Computed properties of Ga3Pb2S2 (R-3m)

Ga3Pb2S2 was modelled from Rh3Pb2S2 (R-3m) by replacing Rh by Ga.

How was it computed?
The geometry is from PBEsol (GPAW, 600 eV cutoff) under symmetry constraints.

Computing times, on virtual CPUs of a shared server
Method | k-points | One run
PBEsol (GPAW) | 8×8×8 | 3.8 min on 4 CPUs
SCAN (VASP) | 8×8×8 | not given
One run is the wall time to compute the 7-atom cell from scratch, at fixed geometry with those k-points, plus any analysis of its bands, orbitals and charges, which differs between methods.

A machine-learned potential finds that this structure, once disturbed, distorts and gains at least 178 meV per atom. The density of states is a broadened average over interpolated bands, and can be 20% or more from the value at the Fermi level itself.

Where are the atoms?
Trigonal, R-3m (No. 166, hexagonal axes), with a = 5.906 Å, c = 15.176 Å
S 6c (0, 0, 0.3069)
Ga 9d (0, 1/2, 1/2)
Pb 3b (0, 0, 1/2), 3a (0, 0, 0)

What is known of its stability?
At 0 K, local-orbital LDA in the program SIESTA finds it unstable against strain.

What does the calculation predict?
Volume per atom (Å³): PBEsol gives 21.83
Density of states at E_F (states/eV per atom): PBEsol gives 0.56

It has no band gap in PBEsol. The machine-learned potential SevenNet-0 has no result, as it relaxes the crystal to another structure.